Computed properties of Li2AlF5 (P4/mmm)

Li2AlF5 was modelled from Cs2AlF5 (P4/mmm) by replacing Cs by Li.

Method
Structure relaxed by HSE06 in the program VASP. Also run on that structure: SCAN (GPAW). Relaxed separately: r2SCAN (VASP) and the machine-learned potential PET-MAD-S 1.6+D3(BJ).

Computing times, on virtual CPUs of a shared Intel Xeon server
Method | k-points | One run
HSE06 (VASP) | 3×3×5 | not given
r2SCAN (VASP) | 5×5×8 | not given
SCAN (GPAW) | 5×5×8 | 2 min on 2 CPUs
MS0 (VASP) | 5×5×8 | not given
sX-LDA (VASP) | 3×3×5 | not given
HSE06+BSE (VASP) | 4×4×7 | not given
PET-MAD-S 1.6+D3(BJ) | n/a | under 1 s on 1 CPU
One run is the wall time to compute the 8-atom cell from scratch, at fixed geometry with those k-points, plus any analysis of its bands, orbitals and charges, which differs between methods. Semilocal runs correct the energies, forces and stresses of HSE06 (VASP) and sX-LDA (VASP) for a coarse k-mesh, and a single run's time leaves them out. The time of a method with +BSE in its name includes its semilocal bands and screening, but not the run whose gap it borrows.

A machine-learned potential finds that this structure, once disturbed, distorts and gains at least 217 meV per atom. The HSE06 k-mesh is coarse, which can put its gap about 0.05 eV off.

Properties
Band gap (eV): HSE06 gives 8.14, r2SCAN gives 7.00, SCAN gives 6.78
Formation energy (eV/atom): HSE06 gives −3.140, r2SCAN gives −3.268, PET-MAD-S 1.6+D3(BJ) gives −3.272
Volume per atom (Å³): HSE06 gives 12.42, r2SCAN gives 12.07, PET-MAD-S 1.6+D3(BJ) gives 11.89
Harmonic-mean electron mass (m_e): r2SCAN gives 0.724
Highest TO phonon at Γ (cm⁻¹): PET-MAD-S 1.6+D3(BJ) gives 846

In HSE06 the gap is nearly direct; the valence edge is mainly F p; the conduction edge is mainly F s and Li s. Excitons were added by the Bethe-Salpeter equation (HSE06+BSE, in VASP), on PBEsol bands moved rigidly to the gap of HSE06. In tests, such excitons' binding energies lay up to 35% above those of published calculations. The ions are held still. In a polar crystal their screening weakens the real binding, at times severalfold if it is well under 1 eV. The equation's k-mesh and limited bands can put its refractive index 5% off, or 10% near the absorption edge. HSE06's gap is often 1 to 3 eV too narrow in a wide-gap crystal, and about 1 eV in a thin film, which puts the excitons too low by as much, and an index up to 15% too high. In HSE06+BSE, the lowest direct exciton's binding energy is 2.11 eV, the lowest bright exciton's energy is 6.64 eV and the mean refractive index at 589 nm is 1.42. The binding energy counts from the smallest direct gap, and that exciton is dark or weak.

Stability
At 0 K, PBEsol in the program VASP finds it unstable against strain.

Structure
Tetragonal, P4/mmm (No. 123), with a = 5.319 Å, c = 3.511 Å
F 1b (0, 0, 1/2), 4j (0.236, 0.236, 0)
Al 1a (0, 0, 0)
Li 2e (0, 1/2, 1/2)

Al has 6 F at 1.76 to 1.78 Å.